Relaxed structures: Hf2SnS3Se3

In a sheet of Hf2SnS3Se3, one Se atom in 9 (site 3 of 3) was replaced by P, Sb or Te. All runs used one cell of 27 atoms, in which the atoms and the in-plane lattice relaxed.

A sheet of Hf2SnS3Se3, relaxed in PBE (VASP):
27
Lattice="8.4785 7.3411 0 -10.5995 3.6643 0 0 0 16.3516" pbc="T T F"
Se -8.459 4.077 6.477
Se 1.434 4.081 6.477
Se 0.727 7.749 6.477
Se -4.845 2.871 6.618
Se -5.552 6.539 6.618
Se 4.341 6.544 6.618
S -1.489 1.615 6.799
S -2.196 5.284 6.799
S -2.903 8.952 6.799
Hf -7.041 2.448 8.083
Hf -7.748 6.116 8.083
Hf 2.145 6.12 8.083
Sn -10.59 3.666 8.161
Sn -0.697 3.67 8.161
Sn -1.404 7.339 8.161
Hf -4.281 4.882 8.315
Hf 5.611 4.886 8.315
Hf 4.904 8.555 8.315
S -6.451 4.464 9.543
S 3.442 4.468 9.543
S 2.735 8.137 9.543
S 0.779 2.053 9.574
S 0.072 5.721 9.574
S -0.635 9.389 9.574
Se -2.85 3.255 9.878
Se -3.557 6.924 9.878
Se 6.335 6.928 9.878

A sheet of Hf2SnS3Se3, relaxed in SCAN (VASP):
27
Lattice="8.407 7.2857 0 -10.5125 3.6394 0 0 0 16.3516" pbc="T T F"
Se -8.395 4.047 6.52
Se 1.415 4.05 6.52
Se 0.714 7.691 6.52
Se -4.829 2.846 6.637
Se -5.531 6.488 6.637
Se 4.28 6.49 6.637
S -1.463 1.607 6.793
S -2.164 5.248 6.793
S -2.866 8.89 6.793
Hf -6.993 2.429 8.12
Hf -7.695 6.071 8.12
Hf 2.116 6.073 8.12
Sn -10.504 3.641 8.153
Sn -0.693 3.643 8.153
Sn -1.395 7.285 8.153
Hf -4.234 4.849 8.285
Hf 5.577 4.852 8.285
Hf 4.875 8.493 8.285
S -6.377 4.436 9.54
S 3.433 4.439 9.54
S 2.732 8.08 9.54
S 0.753 2.034 9.567
S 0.051 5.675 9.567
S -0.651 9.317 9.567
Se -2.816 3.234 9.835
Se -3.518 6.876 9.835
Se 6.293 6.878 9.835

P substituting for Se (site 3 of 3) in a sheet of Hf2SnS3Se3, 1 in 9, relaxed in PBE (VASP):
27
Lattice="8.5288 7.2621 0 -10.6168 3.5722 0 0 0 16.3516" pbc="T T F"
Se -8.453 3.989 6.492
Se 1.468 4.029 6.492
Se 0.75 7.636 6.502
Se -4.916 2.809 6.566
Se 4.313 6.439 6.566
P -5.578 6.416 6.704
S -1.481 1.587 6.755
S -2.18 5.176 6.778
S -2.884 8.83 6.778
Hf -7.687 6.01 8.107
Sn -1.4 7.221 8.149
Hf -7.072 2.386 8.164
Sn -10.595 3.587 8.162
Sn -0.67 3.606 8.162
Hf -4.31 4.844 8.227
Hf 2.154 6.03 8.164
Hf -4.985 8.347 8.227
Hf 4.965 8.448 8.223
S 0.797 2.026 9.593
S -6.419 4.354 9.586
S 3.492 4.446 9.586
S 0.078 5.651 9.604
S 2.844 8.039 9.559
S -0.611 9.228 9.604
Se -2.85 3.198 9.852
Se -3.522 6.812 9.893
Se 6.375 6.846 9.852

P substituting for Se (site 3 of 3) in a sheet of Hf2SnS3Se3, 1 in 9, relaxed in SCAN (VASP):
27
Lattice="8.4623 7.2116 0 -10.5364 3.5501 0 0 0 16.3516" pbc="T T F"
Se -8.405 3.965 6.521
Se 1.442 3.994 6.521
Se 0.727 7.581 6.523
Se -4.875 2.79 6.589
Se 4.282 6.396 6.589
P -5.543 6.373 6.721
S -1.456 1.58 6.775
S -2.151 5.145 6.796
S -2.85 8.773 6.796
Hf -7.635 5.97 8.117
Hf -7.022 2.367 8.151
Sn -10.515 3.563 8.169
Sn -0.667 3.583 8.169
Hf -4.277 4.815 8.216
Hf 2.132 5.992 8.151
Sn -1.392 7.173 8.161
Hf -4.946 8.29 8.216
Hf 4.939 8.393 8.223
S 2.822 7.985 9.537
S 0.776 2.01 9.582
S -6.366 4.319 9.562
S 3.466 4.424 9.562
S 0.075 5.609 9.588
S -0.612 9.17 9.588
Se -2.822 3.179 9.829
Se 6.333 6.798 9.829
Se -3.494 6.768 9.866

Sb substituting for Se (site 3 of 3) in a sheet of Hf2SnS3Se3, 1 in 9, spin-polarized, relaxed in PBE (VASP):
27
Lattice="8.6862 7.3742 0 -10.8047 3.6178 0 0 0 16.3516" pbc="T T F"
Sb -4.627 6.709 6.031
Se -8.455 4.125 6.529
Se 1.664 4.066 6.529
Se 0.79 7.752 6.522
Se -5.044 2.964 6.635
Se 4.399 6.412 6.635
S -1.693 1.574 6.686
S -2.576 5.332 6.741
S -3.235 8.749 6.741
Sn 0.01 0.028 8.021
Sn -0.687 3.641 8.021
Hf -7.176 2.403 8.195
Hf 2.211 6.14 8.195
Sn -1.366 7.337 8.164
Hf 4.998 8.563 8.163
Hf 2.687 2.418 8.322
Hf -4.347 4.795 8.542
Hf 5.727 4.971 8.542
S 0.107 5.747 9.537
S -0.589 9.36 9.537
S 0.708 2.036 9.619
S 3.541 4.435 9.617
S -6.575 4.481 9.617
S 2.874 8.154 9.57
Se -2.917 3.15 9.846
Se 6.442 7.029 9.846
Se -3.608 6.905 9.946

Sb substituting for Se (site 3 of 3) in a sheet of Hf2SnS3Se3, 1 in 9, spin-polarized, relaxed in SCAN (VASP):
27
Lattice="8.6037 7.3182 0 -10.7072 3.5965 0 0 0 16.3516" pbc="T T F"
Sb -4.613 6.658 6.07
Se 1.642 4.043 6.54
Se -8.382 4.092 6.54
Se 0.753 7.692 6.553
S -1.657 1.567 6.69
Se -4.996 2.947 6.662
Se 4.36 6.364 6.662
S -2.538 5.309 6.777
S -3.188 8.681 6.777
Sn 0.01 0.019 8.005
Sn -0.685 3.624 8.005
Hf 4.964 8.503 8.145
Hf 2.183 6.097 8.199
Sn -1.365 7.284 8.186
Hf 1.488 9.704 8.199
Hf 2.657 2.399 8.299
Hf -4.308 4.767 8.548
Hf 5.675 4.93 8.548
S 0.097 5.705 9.534
S 2.851 8.096 9.547
S -0.595 9.292 9.534
S 0.689 2.019 9.569
S 3.501 4.397 9.595
S -6.524 4.454 9.595
Se -2.88 3.134 9.814
Se 6.393 6.977 9.814
Se -3.569 6.859 9.938

Te substituting for Se (site 3 of 3) in a sheet of Hf2SnS3Se3, 1 in 9, relaxed in PBE (VASP):
27
Lattice="8.5116 7.3657 0 -10.6394 3.6748 0 0 0 16.3516" pbc="T T F"
Te -5.527 6.569 6.318
Se -8.471 4.081 6.499
Se 1.455 4.109 6.499
Se 0.724 7.773 6.52
Se -4.897 2.857 6.633
Se 4.318 6.573 6.633
S -1.493 1.621 6.791
S -2.202 5.29 6.816
S -2.915 8.991 6.816
Hf -7.064 2.443 8.135
Hf 2.814 2.451 8.116
Sn -10.617 3.673 8.142
Sn -0.689 3.69 8.142
Hf 2.152 6.153 8.135
Sn -1.418 7.361 8.184
Hf -4.293 4.872 8.328
Hf 5.627 4.928 8.328
Hf 4.938 8.585 8.295
S -6.465 4.499 9.545
S 3.472 4.466 9.545
S 0.772 2.057 9.578
S 0.066 5.74 9.593
S 2.768 8.167 9.572
S -0.642 9.417 9.593
Se -2.845 3.264 9.86
Se -3.604 6.939 9.87
Se 6.374 6.959 9.86

Te substituting for Se (site 3 of 3) in a sheet of Hf2SnS3Se3, 1 in 9, relaxed in SCAN (VASP):
27
Lattice="8.44 7.312 0 -10.553 3.6516 0 0 0 16.3516" pbc="T T F"
Te -5.514 6.518 6.336
Se -8.425 4.056 6.533
Se 1.422 4.07 6.533
Se 0.704 7.716 6.544
Se -4.855 2.834 6.654
Se 4.282 6.531 6.654
S -1.469 1.612 6.807
S -2.165 5.261 6.827
S -2.872 8.93 6.827
Hf -7.018 2.428 8.129
Hf 2.801 2.435 8.133
Hf 2.123 6.104 8.129
Sn -10.534 3.651 8.152
Sn -0.687 3.662 8.152
Sn -1.408 7.309 8.191
Hf -4.246 4.837 8.305
Hf 5.592 4.898 8.305
Hf 4.9 8.525 8.295
S 3.455 4.44 9.529
S -6.4 4.468 9.529
S 2.743 8.109 9.547
S 0.753 2.04 9.568
S 0.057 5.696 9.581
S -0.648 9.351 9.581
Se -2.818 3.244 9.837
Se -3.565 6.893 9.832
Se 6.325 6.908 9.837
